Relaxed structures: Cd4S3Se

In Cd4S3Se, one S atom in 12 was replaced by P, Cl or Sb. All runs used one cell of 32 atoms, in which the atoms and the lattice relaxed.

P substituting for S in Cd4S3Se (P-43m), 1 in 12, relaxed in PBE (Quantum ESPRESSO):
{"group": "I-42m", "cell": {"a": 11.994, "c": 12.022}, "sites": [["Cd", "8i", 0.1186, 0.1186, 0.373], ["Cd", "8i", 0.122, 0.122, 0.8714], ["Cd", "16j", 0.1213, 0.3766, 0.6275], ["P", "2b", 0, 0, 0.5], ["S", "2a", 0, 0, 0], ["S", "4c", 0, 0.5, 0], ["S", "16j", 0.0008, 0.2507, 0.2487], ["Se", "8i", 0.2496, 0.2496, 0.4988]]}

P substituting for S in Cd4S3Se (P-43m), 1 in 12, relaxed in PBE+D3 (SIESTA):
{"group": "I-42m", "cell": {"a": 11.887, "c": 11.926}, "sites": [["Cd", "8i", 0.1183, 0.1183, 0.3723], ["Cd", "8i", 0.1219, 0.1219, 0.8713], ["Cd", "16j", 0.1207, 0.3764, 0.6276], ["P", "2b", 0, 0, 0.5], ["S", "2a", 0, 0, 0], ["S", "4c", 0, 0.5, 0], ["S", "16j", 0.0012, 0.2508, 0.2483], ["Se", "8i", 0.2493, 0.2493, 0.4986]]}

Cl substituting for S in Cd4S3Se (P-43m), 1 in 12, relaxed in PBE (Quantum ESPRESSO):
{"group": "I-42m", "cell": {"a": 12.068, "c": 12.121}, "sites": [["Cd", "8i", 0.122, 0.122, 0.8745], ["Cd", "8i", 0.1331, 0.1331, 0.3587], ["Cd", "16j", 0.1207, 0.3791, 0.6273], ["Cl", "2b", 0, 0, 0.5], ["S", "2a", 0, 0, 0], ["S", "4c", 0, 0.5, 0], ["S", "16j", 0.002, 0.2509, 0.7518], ["Se", "8i", 0.2495, 0.2495, 0.502]]}

Cl substituting for S in Cd4S3Se (P-43m), 1 in 12, relaxed in PBE+D3 (SIESTA):
{"group": "I-42m", "cell": {"a": 11.961, "c": 12.033}, "sites": [["Cd", "8i", 0.1225, 0.1225, 0.8756], ["Cd", "8i", 0.1311, 0.1311, 0.359], ["Cd", "16j", 0.12, 0.3792, 0.1279], ["Cl", "2b", 0, 0, 0.5], ["S", "2a", 0, 0, 0], ["S", "4c", 0, 0.5, 0], ["S", "16j", 0.003, 0.2507, 0.7519], ["Se", "8i", 0.2485, 0.2485, 0.5027]]}

Sb substituting for S in Cd4S3Se (P-43m), 1 in 12, spin-polarized, relaxed in PBE (Quantum ESPRESSO):
{"group": "I-42m", "cell": {"a": 12.038, "c": 12.182}, "sites": [["Cd", "8i", 0.122, 0.122, 0.8737], ["Cd", "8i", 0.1279, 0.1279, 0.3581], ["Cd", "16j", 0.1189, 0.3758, 0.6257], ["S", "2a", 0, 0, 0], ["S", "4c", 0, 0.5, 0], ["S", "16j", 0.0005, 0.2541, 0.7561], ["Sb", "2b", 0, 0, 0.5], ["Se", "8i", 0.2496, 0.2496, 0.4996]]}

Sb substituting for S in Cd4S3Se (P-43m), 1 in 12, spin-polarized, relaxed in PBE+D3 (SIESTA):
{"group": "I-42m", "cell": {"a": 11.922, "c": 12.098}, "sites": [["Cd", "8i", 0.122, 0.122, 0.8741], ["Cd", "8i", 0.1276, 0.1276, 0.3556], ["Cd", "16j", 0.1179, 0.3751, 0.6255], ["S", "2a", 0, 0, 0], ["S", "4c", 0, 0.5, 0], ["S", "16j", 0.0007, 0.2547, 0.7575], ["Sb", "2b", 0, 0, 0.5], ["Se", "8i", 0.2486, 0.2486, 0.4992]]}
